Relaxed structures: CaPd3Bi

One point defect at a time was put into CaPd3Bi: Bi-on-Ca antisite; Pd-on-Bi antisite. The perfect cell has 30 atoms. Its lattice was held, and the atoms relaxed.

CaPd3Bi (Imma), relaxed in r2SCAN:
{"group": "Imma", "cell": {"a": 5.563, "b": 7.883, "c": 9.34}, "sites": [["Bi", "4a", 0, 0, 0], ["Ca", "4e", 0, 0.25, 0.494], ["Pd", "4e", 0, 0.25, 0.8], ["Pd", "8g", 0.25, 0.0647, 0.25]]}

CaPd3Bi (Imma), relaxed in PBEsol:
{"group": "Imma", "cell": {"a": 5.524, "b": 7.71, "c": 9.338}, "sites": [["Bi", "4a", 0, 0, 0], ["Ca", "4e", 0, 0.25, 0.4948], ["Pd", "4e", 0, 0.25, 0.7967], ["Pd", "8g", 0.25, 0.0661, 0.25]]}

CaPd3Bi (Imma), relaxed in r2SCAN+SOC:
{"group": "Imma", "cell": {"a": 5.551, "b": 7.884, "c": 9.351}, "sites": [["Bi", "4a", 0, 0, 0], ["Ca", "4e", 0, 0.25, 0.4941], ["Pd", "4e", 0, 0.25, 0.7996], ["Pd", "8g", 0.25, 0.0647, 0.25]]}

A neutral Bi-on-Ca antisite in CaPd3Bi (Imma), 30-atom cell, relaxed in r2SCAN:
{"group": "Imm2", "cell": {"a": 7.883, "b": 16.689, "c": 9.34}, "sites": [["Bi", "2b", 0, 0.5, 0.2195], ["Bi", "4c", 0.2412, 0.5, 0.7462], ["Bi", "8e", 0.2465, 0.1688, 0.7547], ["Ca", "2a", 0, 0, 0.7514], ["Ca", "4d", 0, 0.1642, 0.2471], ["Ca", "4d", 0, 0.3364, 0.7567], ["Pd", "2a", 0, 0, 0.4408], ["Pd", "2b", 0, 0.5, 0.5212], ["Pd", "4d", 0, 0.1672, 0.5527], ["Pd", "4d", 0, 0.3281, 0.4521], ["Pd", "8e", 0.1817, 0.2514, 0.0027], ["Pd", "8e", 0.1819, 0.0843, 0.0021], ["Pd", "8e", 0.1877, 0.417, 0.0049]]}

A neutral Bi-on-Ca antisite in CaPd3Bi (Imma), 30-atom cell, relaxed in PBEsol:
{"group": "Imm2", "cell": {"a": 7.71, "b": 16.572, "c": 9.338}, "sites": [["Bi", "2a", 0, 0, 0.7777], ["Bi", "4c", 0.2407, 0, 0.2539], ["Bi", "8e", 0.2473, 0.3321, 0.2457], ["Ca", "2b", 0, 0.5, 0.2482], ["Ca", "4d", 0, 0.1647, 0.2439], ["Ca", "4d", 0, 0.3355, 0.7517], ["Pd", "2a", 0, 0, 0.4793], ["Pd", "2b", 0, 0.5, 0.5549], ["Pd", "4d", 0, 0.1709, 0.5444], ["Pd", "4d", 0, 0.3333, 0.4505], ["Pd", "8e", 0.1812, 0.2489, 0.9972], ["Pd", "8e", 0.1815, 0.4157, 0.9975], ["Pd", "8e", 0.1856, 0.0832, 0.9973]]}

A neutral Bi-on-Ca antisite in CaPd3Bi (Imma), 30-atom cell, relaxed in r2SCAN+SOC:
{"group": "Imm2", "cell": {"a": 7.884, "b": 16.653, "c": 9.351}, "sites": [["Bi", "2a", 0, 0, 0.7813], ["Bi", "4c", 0.2418, 0, 0.2542], ["Bi", "8e", 0.2461, 0.3309, 0.245], ["Ca", "2b", 0, 0.5, 0.248], ["Ca", "4d", 0, 0.1635, 0.2434], ["Ca", "4d", 0, 0.3356, 0.7525], ["Pd", "2a", 0, 0, 0.4789], ["Pd", "2b", 0, 0.5, 0.5582], ["Pd", "4d", 0, 0.172, 0.5473], ["Pd", "4d", 0, 0.3332, 0.4477], ["Pd", "8e", 0.1819, 0.2486, 0.997], ["Pd", "8e", 0.182, 0.4156, 0.9976], ["Pd", "8e", 0.1882, 0.0832, 0.9962]]}

A neutral Pd-on-Bi antisite in CaPd3Bi (Imma), 30-atom cell, relaxed in r2SCAN:
{"group": "C2/m", "cell": {"a": 12.222, "b": 16.689, "c": 7.883, "beta": 130.16}, "sites": [["Bi", "2a", 0, 0, 0], ["Bi", "4g", 0, 0.3255, 0], ["Bi", "4h", 0, 0.332, 0.5], ["Ca", "4i", 0.0018, 0.5, 0.2475], ["Ca", "8j", 0.0079, 0.1545, 0.7417], ["Pd", "2c", 0, 0, 0.5], ["Pd", "4i", 0.1949, 0, 0.4474], ["Pd", "8j", 0.2017, 0.3337, 0.4528], ["Pd", "8j", 0.2453, 0.4197, 0.1922], ["Pd", "8j", 0.2481, 0.4171, 0.8166], ["Pd", "8j", 0.2481, 0.2497, 0.816]]}

A neutral Pd-on-Bi antisite in CaPd3Bi (Imma), 30-atom cell, relaxed in PBEsol:
{"group": "C2/m", "cell": {"a": 12.109, "b": 16.572, "c": 7.71, "beta": 129.55}, "sites": [["Bi", "2a", 0, 0, 0], ["Bi", "4g", 0, 0.3265, 0], ["Bi", "4h", 0, 0.3319, 0.5], ["Ca", "4i", 0.0025, 0.5, 0.2488], ["Ca", "8j", 0.0068, 0.1549, 0.741], ["Pd", "2c", 0, 0, 0.5], ["Pd", "4i", 0.1982, 0, 0.4502], ["Pd", "8j", 0.2049, 0.3338, 0.4562], ["Pd", "8j", 0.2465, 0.4196, 0.1904], ["Pd", "8j", 0.2478, 0.4171, 0.8179], ["Pd", "8j", 0.2486, 0.2496, 0.817]]}

A neutral Pd-on-Bi antisite in CaPd3Bi (Imma), 30-atom cell, relaxed in r2SCAN+SOC:
{"group": "C2/m", "cell": {"a": 12.232, "b": 16.653, "c": 7.884, "beta": 130.13}, "sites": [["Bi", "2a", 0, 0, 0], ["Bi", "4g", 0, 0.3254, 0], ["Bi", "4h", 0, 0.3322, 0.5], ["Ca", "4i", 0.001, 0.5, 0.2461], ["Ca", "8j", 0.0075, 0.1546, 0.7413], ["Pd", "2c", 0, 0, 0.5], ["Pd", "4i", 0.1955, 0, 0.4474], ["Pd", "8j", 0.202, 0.3336, 0.4534], ["Pd", "8j", 0.2463, 0.4195, 0.1938], ["Pd", "8j", 0.2477, 0.2496, 0.8154], ["Pd", "8j", 0.2483, 0.417, 0.817]]}
